Relaxed structures: ScInN2

Shear strain was applied to ScInN2 between [100] and [001]. The strain is the decrease of the right angle between them, in hundredths of a radian. Indices refer to the conventional cell of the ordered crystal (P4/mmm). On the cubic axes of the simpler crystal in which Sc and In aren't told apart, [001] is of the type <100> and [100] is of the type <110>. Only the atoms relaxed in the strained cells.

ScInN2 (P4/mmm), +1.12% shear strain between [100] and [001], relaxed in PBEsol (VASP):
{"group": "P2/m", "cell": {"a": 3.22, "b": 3.22, "c": 4.607, "beta": 90.64}, "sites": [["In", "1h", 0.5, 0.5, 0.5], ["N", "1c", 0, 0, 0.5], ["N", "1e", 0.5, 0.5, 0], ["Sc", "1a", 0, 0, 0]]}

ScInN2 (P4/mmm), +2.25% shear strain between [100] and [001], relaxed in PBEsol (VASP):
{"group": "P2/m", "cell": {"a": 3.22, "b": 3.22, "c": 4.607, "beta": 91.29}, "sites": [["In", "1h", 0.5, 0.5, 0.5], ["N", "1c", 0, 0, 0.5], ["N", "1e", 0.5, 0.5, 0], ["Sc", "1a", 0, 0, 0]]}

ScInN2 (P4/mmm), +3.38% shear strain between [100] and [001], relaxed in PBEsol (VASP):
{"group": "P2/m", "cell": {"a": 3.22, "b": 3.22, "c": 4.608, "beta": 91.94}, "sites": [["In", "1h", 0.5, 0.5, 0.5], ["N", "1c", 0, 0, 0.5], ["N", "1e", 0.5, 0.5, 0], ["Sc", "1a", 0, 0, 0]]}
